Relaxed structures: Cr3AgSe8

In Cr3AgSe8, the spins of the Cr atoms were started parallel, alternating in sign from one plane of Cr to the next, or absent. Indices refer to the conventional cell of the ordered crystal (C2/m). The atoms, the lattice and the sizes of the moments relaxed in each state.

Cr3AgSe8 (C2/m), spins ferromagnetic, relaxed in r2SCAN (VASP):
{"group": "C2/m", "cell": {"a": 10.608, "b": 7.057, "c": 7.649, "beta": 91.38}, "sites": [["Ag", "2a", 0, 0, 0], ["Cr", "2c", 0, 0, 0.5], ["Cr", "4i", 0.1339, 0.5, 0.2573], ["Se", "4i", 0.2299, 0.5, 0.0094], ["Se", "4i", 0.2377, 0, 0.5082], ["Se", "8j", 0.0039, 0.2473, 0.7404]]}

Cr3AgSe8 (C2/m), spins ferromagnetic, relaxed in PBEsol (VASP):
{"group": "C2/m", "cell": {"a": 10.277, "b": 6.979, "c": 7.479, "beta": 90.9}, "sites": [["Ag", "2a", 0, 0, 0], ["Cr", "2c", 0, 0, 0.5], ["Cr", "4i", 0.1317, 0.5, 0.2589], ["Se", "4i", 0.2287, 0.5, 0.0059], ["Se", "4i", 0.2402, 0, 0.5041], ["Se", "8j", 0.0081, 0.249, 0.7383]]}

Cr3AgSe8 (C2/m), spins alternating (010) planes, relaxed in r2SCAN (VASP):
{"group": "C2/m", "cell": {"a": 10.65, "b": 7.034, "c": 7.629, "beta": 92.57}, "sites": [["Ag", "2a", 0, 0, 0], ["Cr", "2c", 0, 0, 0.5], ["Cr", "4i", 0.1337, 0.5, 0.2587], ["Se", "4i", 0.2235, 0.5, 0.0087], ["Se", "4i", 0.2361, 0, 0.5059], ["Se", "8j", 0.0062, 0.249, 0.7431]]}

Cr3AgSe8 (C2/m), spins alternating (010) planes, relaxed in PBEsol (VASP):
{"group": "C2/m", "cell": {"a": 10.332, "b": 6.976, "c": 7.459, "beta": 90.92}, "sites": [["Ag", "2a", 0, 0, 0], ["Cr", "2c", 0, 0, 0.5], ["Cr", "4i", 0.1317, 0.5, 0.26], ["Se", "4i", 0.2278, 0.5, 0.0069], ["Se", "4i", 0.2388, 0, 0.5061], ["Se", "8j", 0.0074, 0.2491, 0.7387]]}

Cr3AgSe8 (C2/m), no spin, relaxed in r2SCAN (VASP):
{"group": "C2/m", "cell": {"a": 10.542, "b": 7.017, "c": 7.674, "beta": 90.06}, "sites": [["Ag", "2a", 0, 0, 0], ["Cr", "2c", 0, 0, 0.5], ["Cr", "4i", 0.136, 0.5, 0.7384], ["Se", "4i", 0.2303, 0.5, 0.9865], ["Se", "4i", 0.2309, 0, 0.4775], ["Se", "8j", 0.0053, 0.2411, 0.7283]]}

Cr3AgSe8 (C2/m), no spin, relaxed in PBEsol (VASP):
{"group": "C2/m", "cell": {"a": 10.331, "b": 6.965, "c": 7.386, "beta": 90.31}, "sites": [["Ag", "2a", 0, 0, 0], ["Cr", "2c", 0, 0, 0.5], ["Cr", "4i", 0.1334, 0.5, 0.2593], ["Se", "4i", 0.2275, 0.5, 0.0001], ["Se", "4i", 0.2314, 0, 0.514], ["Se", "8j", 0.0035, 0.245, 0.7318]]}
